Tetragonal GdNi4P2 from first principles

The starting structure is that of ErNi4P2 (P42/mnm), with Er replaced by Gd.

Method
VASP relaxed the atoms and the lattice in PBE+U, with PBE PAW potentials (P, Ni_pv, Gd), a 520 eV cutoff, Gaussian smearing of 0.1 eV, U = 6 eV on Gd f and 4×4×7 k-points along the computed cell's own vectors. The spins are collinear and spin–orbit coupling is left out, so no moment has an orbital part. An atom's moment is the part within a sphere round it, so the atoms' moments needn't add up to the cell's. In a test, a search of spin orders like the one below ended with antiparallel spins for three in four known antiferromagnets, and with parallel ones for seven in eight ferromagnets.

Computing times, on virtual CPUs of a shared server
Method | k-points | Work | Runs | Total CPU time
PBE+U (VASP) | 4×4×7 | 1 cell of 14 atoms, relaxed | 5 | 24 h
A total includes any relaxation, mostly from another method's geometry, and further runs for band edges, spin states, other properties or references, whose cells and meshes can differ.

The PBE+U formation energy is against the pure elements, each relaxed by the same method, and has no fitted corrections. In a test on known compounds, such values lay typically 0.05 eV per atom from measured enthalpies, and over 0.18 in one case of ten. It doesn't show whether the crystal is stable against other compounds.

Structure
The crystal is tetragonal (P42/mnm). Its 14-atom cell in JSON:
{"lattice_angstrom": [[7.119, 0.0, 0.0], [0.0, 7.119, 0.0], [0.0, 0.0, 3.6212]], "species": ["P", "P", "P", "P", "Ni", "Ni", "Ni", "Ni", "Ni", "Ni", "Ni", "Ni", "Gd", "Gd"], "fractional": [[0.7208, 0.7208, 0.5], [0.2792, 0.2792, 0.5], [0.7792, 0.2208, 0.0], [0.2208, 0.7792, 0.0], [0.1621, 0.585, 0.5], [0.8379, 0.415, 0.5], [0.3379, 0.085, 0.0], [0.6621, 0.915, 0.0], [0.585, 0.1621, 0.5], [0.415, 0.8379, 0.5], [0.085, 0.3379, 0.0], [0.915, 0.6621, 0.0], [0.5, 0.5, 0.0], [0.0, 0.0, 0.5]]}

Spin moments in μB, in the same order of atoms:
PBE+U: −0.01 −0.01 −0.01 −0.01 0.00 0.00 0.00 0.00 0.00 0.00 0.00 0.00 6.88 6.88

Results
Net spin moment of the 14-atom cell: PBE+U gives 14.27 μB
Formation energy: PBE+U gives −0.803 eV/atom
Volume: PBE+U gives 13.11 Å³ per atom

In PBE+U the state given has parallel spins, and no gap or one of under 0.1 eV. Its spins started with sizes of 1.5 μB on Ni and 7 μB on Gd. The crystal was first relaxed from a start with the spin of Gd opposed to those of the 3d metals, and two other patterns of signs were then tried at that geometry. The first state is the one given. The nearest other had antiparallel spins that cancel, and lay within 1 meV per atom of Gd of it, above or below. So small a difference leaves the true order open. The relaxation kept the symmetry of the atoms and their starting spins. Any distortions of under 0.02 Å were then averaged out.